HgSb2S2Cl2 (C2/m)

This crystal was derived from HgSb2Se2Cl2 (C2/m) by replacing Se by S.

The geometry is from r2SCAN (our DFT code, 500 eV cutoff) under symmetry constraints. Single-point runs followed with the hybrid HSE06 (our DFT code). Values from PBEsol (our DFT code) and the machine-learned potential PET-OMat-S follow a separate relaxation.

Computing times, on virtual CPUs of a shared AMD EPYC server
Method | k-points | One run
r2SCAN (our DFT code) | 7×4×7 | 82 s on 1 CPU
PBEsol (our DFT code) | 7×4×7 | 44 s on 1 CPU
rSCAN (VASP) | 7×4×7 | not given
DD-r2SCANH (our DFT code) | 4×2×4 | 89 s on 1 CPU
HSE06 (our DFT code) | 4×2×4 | 70 s on 1 CPU
PET-OMat-S | n/a | under 1 s on 1 CPU
One run is the wall time to compute the 7-atom cell from scratch, at fixed geometry with those k-points, plus any analysis of its bands, orbitals and charges, which differs between methods. One run of DD-r2SCANH (our DFT code) leaves out the run for its permittivity. Semilocal runs correct the energies, forces and stresses of HSE06 (our DFT code) for a coarse k-mesh, and a single run's time leaves them out.

Spin-orbit coupling is left out of the properties listed below, though the crystal holds Hg and Sb. The formation energy's elemental references include the S8 molecule. The HSE06 k-mesh is coarse, which can put its gap about 0.05 eV off.

The crystal is monoclinic (C2/m). Its primitive cell in extended XYZ format, in Å:
7
Lattice="-3.8817 0 0 0 -2.3409 7.0452 1.9408 7.3197 0.0073" pbc="T T T"
Cl 0 5.116 2.028
Cl -1.941 -0.137 5.024
S 0 2.739 4.962
S -1.941 2.24 2.091
Sb 0 0.871 3.306
Sb -1.941 4.108 3.747
Hg 0 0 0

Property | r2SCAN | HSE06 | PBEsol | PET-OMat-S
Band gap (eV) | 1.30 | 1.49 | 0.87 | n/a
Formation energy (eV/atom) | −0.521 | n/a | −0.467 | −0.528
Volume per atom (Å³) | 28.61 | n/a | 26.42 | 30.97
Bulk modulus (GPa) | n/a | n/a | 18 | 7
Harmonic-mean electron mass (m_e) | 0.269 | 0.249 | 0.210 | n/a
Harmonic-mean hole mass (m_e) | 0.49 | 0.46 | 0.34 | n/a
Long-wavelength refractive index | 2.61 | n/a | n/a | n/a

In r2SCAN the gap is indirect; the valence edge is mainly Hg s. The hybrid DD-r2SCANH in our DFT code disagrees on the band gap, giving 1.87 eV. MS-PBEl in the program VASP has no result, as its relaxation didn't settle in 14 steps.

At 0 K, r2SCAN finds it unstable, with imaginary vibration at the zone centre (down to 28i cm⁻¹).